Relaxed structures: TiO2

Films of TiO2 with (100) faces were cut to different thicknesses. Each has the bulk's composition, and bare surfaces. The in-plane lattice was held at the bulk's, and all atoms relaxed.

The (100) surface of TiO2 (P42/mnm), 4.6 Å film, relaxed in r2SCAN (VASP):
6
Lattice="4.6018 0 0 0 2.9609 0 0 0 17.0939" pbc="T T F"
O 3.819 1.48 6.498
Ti 4.365 0 7.446
O 1.019 1.48 8.167
O 3.32 0 8.927
Ti 2.064 1.48 9.648
O 1.518 0 10.596

The (100) surface of TiO2 (P42/mnm), 4.6 Å film, relaxed in LDA (SIESTA):
6
Lattice="4.5543 0 0 0 2.9285 0 0 0 17.0939" pbc="T T F"
O 3.753 1.464 6.539
Ti 4.324 0 7.466
O 1.032 1.464 8.141
O 3.309 0 8.953
Ti 2.047 1.464 9.628
O 1.475 0 10.554

The (100) surface of TiO2 (P42/mnm), 6.9 Å film, relaxed in r2SCAN (VASP):
9
Lattice="4.6018 0 0 0 2.9609 0 0 0 19.3909" pbc="T T F"
O 3.991 1.48 6.466
Ti 4.515 0 7.439
O 1.087 1.48 8.215
O 3.284 0 8.846
Ti 2.301 1.48 9.695
O 1.318 0 10.545
O 3.515 1.48 11.176
Ti 0.087 0 11.952
O 0.611 1.48 12.925

The (100) surface of TiO2 (P42/mnm), 6.9 Å film, relaxed in LDA (SIESTA):
9
Lattice="4.5543 0 0 0 2.9285 0 0 0 19.3909" pbc="T T F"
O 3.93 1.464 6.506
Ti 4.471 0 7.464
O 1.093 1.464 8.211
O 3.267 0 8.872
Ti 2.277 1.464 9.695
O 1.287 0 10.519
O 3.461 1.464 11.18
Ti 0.083 0 11.927
O 0.624 1.464 12.885

The (100) surface of TiO2 (P42/mnm), 9.2 Å film, relaxed in r2SCAN (VASP):
12
Lattice="4.6018 0 0 0 2.9609 0 0 0 21.688" pbc="T T F"
O 3.918 1.48 6.44
Ti 4.422 0 7.414
O 1.017 1.48 8.201
O 3.229 0 8.809
Ti 2.161 1.48 9.66
O 1.359 0 10.552
O 3.659 1.48 11.136
Ti 4.462 0 12.028
O 0.928 1.48 12.879
O 3.318 0 13.487
Ti 2.121 1.48 14.274
O 1.617 0 15.248

The (100) surface of TiO2 (P42/mnm), 9.2 Å film, relaxed in LDA (SIESTA):
12
Lattice="4.5543 0 0 0 2.9285 0 0 0 21.688" pbc="T T F"
O 3.858 1.464 6.497
Ti 4.381 0 7.456
O 1.019 1.464 8.217
O 3.206 0 8.85
Ti 2.143 1.464 9.678
O 1.332 0 10.556
O 3.609 1.464 11.132
Ti 4.42 0 12.01
O 0.929 1.464 12.838
O 3.296 0 13.471
Ti 2.104 1.464 14.232
O 1.581 0 15.191

The (100) surface of TiO2 (P42/mnm), 11.5 Å film, relaxed in r2SCAN (VASP):
15
Lattice="4.6018 0 0 0 2.9609 0 0 0 23.985" pbc="T T F"
O 4.006 1.48 6.439
Ti 4.507 0 7.418
O 1.09 1.48 8.21
O 3.289 0 8.804
Ti 2.262 1.48 9.669
O 1.405 0 10.555
O 3.703 1.48 11.106
Ti 0 0 11.992
O 0.899 1.48 12.879
O 3.197 0 13.43
Ti 2.34 1.48 14.316
O 1.313 0 15.181
O 3.512 1.48 15.775
Ti 0.095 0 16.567
O 0.596 1.48 17.546

The (100) surface of TiO2 (P42/mnm), 11.5 Å film, relaxed in LDA (SIESTA):
15
Lattice="4.5543 0 0 0 2.9285 0 0 0 23.985" pbc="T T F"
O 3.944 1.464 6.507
Ti 4.463 0 7.47
O 1.091 1.464 8.236
O 3.266 0 8.855
Ti 2.241 1.464 9.696
O 1.38 0 10.568
O 3.655 1.464 11.12
Ti 0 0 11.992
O 0.9 1.464 12.865
O 3.175 0 13.417
Ti 2.313 1.464 14.289
O 1.288 0 15.13
O 3.463 1.464 15.749
Ti 0.091 0 16.515
O 0.61 1.464 17.478
